Relaxed structures: ScAuAg

In ScAuAg, every Sc atom was replaced by Ti, Zr, Lu or Hf. Each began in the structure of ScAuAg, and the atoms and the lattice relaxed within its symmetry.

ScAuAg (I4mm), relaxed in PBEsol (our DFT code):
{"group": "I4mm", "cell": {"a": 3.506, "c": 8.732}, "sites": [["Ag", "2a", 0, 0, 0.6716], ["Au", "2a", 0, 0, 0.3418], ["Sc", "2a", 0, 0, 0.0003]]}

ScAuAg (I4mm), relaxed in LDA (VASP):
{"group": "I4mm", "cell": {"a": 3.475, "c": 8.631}, "sites": [["Ag", "2a", 0, 0, 0.6716], ["Au", "2a", 0, 0, 0.3415], ["Sc", "2a", 0, 0, 0.0007]]}

ScAuAg (I4mm), relaxed in TM (VASP):
{"group": "I4mm", "cell": {"a": 3.508, "c": 8.814}, "sites": [["Ag", "2a", 0, 0, 0.6721], ["Au", "2a", 0, 0, 0.3411], ["Sc", "2a", 0, 0, 0.0005]]}

ScAuAg (I4mm), relaxed in HSE06 (our DFT code):
{"group": "I4mm", "cell": {"a": 3.542, "c": 8.861}, "sites": [["Ag", "2a", 0, 0, 0.6715], ["Au", "2a", 0, 0, 0.3427], ["Sc", "2a", 0, 0, 0.9995]]}

TiAuAg (I4mm), spin-polarized, relaxed in r2SCAN (our DFT code):
{"group": "I4mm", "cell": {"a": 3.417, "c": 8.671}, "sites": [["Ag", "2a", 0, 0, 0.6712], ["Au", "2a", 0, 0, 0.3407], ["Ti", "2a", 0, 0, 0.0017]]}

TiAuAg (I4mm), spin-polarized, relaxed in LDA (VASP):
{"group": "I4mm", "cell": {"a": 3.373, "c": 8.416}, "sites": [["Ag", "2a", 0, 0, 0.6717], ["Au", "2a", 0, 0, 0.3399], ["Ti", "2a", 0, 0, 0.0021]]}

TiAuAg (I4mm), spin-polarized, relaxed in TM (VASP):
{"group": "I4mm", "cell": {"a": 3.397, "c": 8.624}, "sites": [["Ag", "2a", 0, 0, 0.6714], ["Au", "2a", 0, 0, 0.3401], ["Ti", "2a", 0, 0, 0.0022]]}

TiAuAg (I4mm), spin-polarized, relaxed in HSE06 (our DFT code):
{"group": "I4mm", "cell": {"a": 3.417, "c": 8.752}, "sites": [["Ag", "2a", 0, 0, 0.6708], ["Au", "2a", 0, 0, 0.3413], ["Ti", "2a", 0, 0, 0.0016]]}

ZrAuAg (I4mm), relaxed in r2SCAN (our DFT code):
{"group": "I4mm", "cell": {"a": 3.564, "c": 8.865}, "sites": [["Ag", "2a", 0, 0, 0.6759], ["Au", "2a", 0, 0, 0.3358], ["Zr", "2a", 0, 0, 0.0021]]}

ZrAuAg (I4mm), relaxed in PBEsol (our DFT code):
{"group": "I4mm", "cell": {"a": 3.532, "c": 8.78}, "sites": [["Ag", "2a", 0, 0, 0.6758], ["Au", "2a", 0, 0, 0.3356], ["Zr", "2a", 0, 0, 0.0023]]}

ZrAuAg (I4mm), relaxed in LDA (VASP):
{"group": "I4mm", "cell": {"a": 3.507, "c": 8.703}, "sites": [["Ag", "2a", 0, 0, 0.6759], ["Au", "2a", 0, 0, 0.3353], ["Zr", "2a", 0, 0, 0.0025]]}

ZrAuAg (I4mm), relaxed in TM (VASP):
{"group": "I4mm", "cell": {"a": 3.532, "c": 8.861}, "sites": [["Ag", "2a", 0, 0, 0.6763], ["Au", "2a", 0, 0, 0.335], ["Zr", "2a", 0, 0, 0.0024]]}

ZrAuAg (I4mm), relaxed in HSE06 (our DFT code):
{"group": "I4mm", "cell": {"a": 3.565, "c": 8.85}, "sites": [["Ag", "2a", 0, 0, 0.6759], ["Au", "2a", 0, 0, 0.3359], ["Zr", "2a", 0, 0, 0.0019]]}

LuAuAg (I4mm), relaxed in PBEsol (our DFT code):
{"group": "I4mm", "cell": {"a": 3.611, "c": 8.902}, "sites": [["Ag", "2a", 0, 0, 0.6731], ["Au", "2a", 0, 0, 0.3397], ["Lu", "2a", 0, 0, 0.0008]]}

LuAuAg (I4mm), relaxed in LDA (VASP):
{"group": "I4mm", "cell": {"a": 3.577, "c": 8.804}, "sites": [["Ag", "2a", 0, 0, 0.6732], ["Au", "2a", 0, 0, 0.3393], ["Lu", "2a", 0, 0, 0.0011]]}

LuAuAg (I4mm), relaxed in TM (VASP):
{"group": "I4mm", "cell": {"a": 3.614, "c": 8.956}, "sites": [["Ag", "2a", 0, 0, 0.6741], ["Au", "2a", 0, 0, 0.3393], ["Lu", "2a", 0, 0, 0.0003]]}

LuAuAg (I4mm), relaxed in HSE06 (our DFT code):
{"group": "I4mm", "cell": {"a": 3.67, "c": 9.029}, "sites": [["Ag", "2a", 0, 0, 0.6731], ["Au", "2a", 0, 0, 0.3404], ["Lu", "2a", 0, 0, 0.0001]]}

HfAuAg (I4mm), relaxed in LDA (VASP):
{"group": "I4mm", "cell": {"a": 3.481, "c": 8.628}, "sites": [["Ag", "2a", 0, 0, 0.6748], ["Au", "2a", 0, 0, 0.3364], ["Hf", "2a", 0, 0, 0.0025]]}

HfAuAg (I4mm), relaxed in TM (VASP):
{"group": "I4mm", "cell": {"a": 3.502, "c": 8.775}, "sites": [["Ag", "2a", 0, 0, 0.675], ["Au", "2a", 0, 0, 0.3362], ["Hf", "2a", 0, 0, 0.0024]]}

HfAuAg (I4mm), relaxed in HSE06 (our DFT code):
{"group": "I4mm", "cell": {"a": 3.546, "c": 8.802}, "sites": [["Ag", "2a", 0, 0, 0.6752], ["Au", "2a", 0, 0, 0.3364], ["Hf", "2a", 0, 0, 0.002]]}

TiAuAg (I4mm), held on the lattice of ScAuAg, spin-polarized, relaxed in r2SCAN (our DFT code):
{"group": "I4mm", "cell": {"a": 3.538, "c": 8.815}, "sites": [["Ag", "2a", 0, 0, 0.6718], ["Au", "2a", 0, 0, 0.3414], ["Ti", "2a", 0, 0, 0.0005]]}

TiAuAg (I4mm), held on the lattice of ScAuAg, spin-polarized, relaxed in PBEsol (our DFT code):
{"group": "I4mm", "cell": {"a": 3.506, "c": 8.732}, "sites": [["Ag", "2a", 0, 0, 0.672], ["Au", "2a", 0, 0, 0.3413], ["Ti", "2a", 0, 0, 0.0004]]}

TiAuAg (I4mm), held on the lattice of ScAuAg, spin-polarized, relaxed in LDA (VASP):
{"group": "I4mm", "cell": {"a": 3.475, "c": 8.631}, "sites": [["Ag", "2a", 0, 0, 0.6722], ["Au", "2a", 0, 0, 0.3408], ["Ti", "2a", 0, 0, 0.0007]]}

TiAuAg (I4mm), held on the lattice of ScAuAg, spin-polarized, relaxed in TM (VASP):
{"group": "I4mm", "cell": {"a": 3.508, "c": 8.815}, "sites": [["Ag", "2a", 0, 0, 0.6717], ["Au", "2a", 0, 0, 0.3403], ["Ti", "2a", 0, 0, 0.0017]]}

TiAuAg (I4mm), held on the lattice of ScAuAg, spin-polarized, relaxed in HSE06 (our DFT code):
{"group": "I4mm", "cell": {"a": 3.542, "c": 8.861}, "sites": [["Ag", "2a", 0, 0, 0.6712], ["Au", "2a", 0, 0, 0.3421], ["Ti", "2a", 0, 0, 0.0005]]}
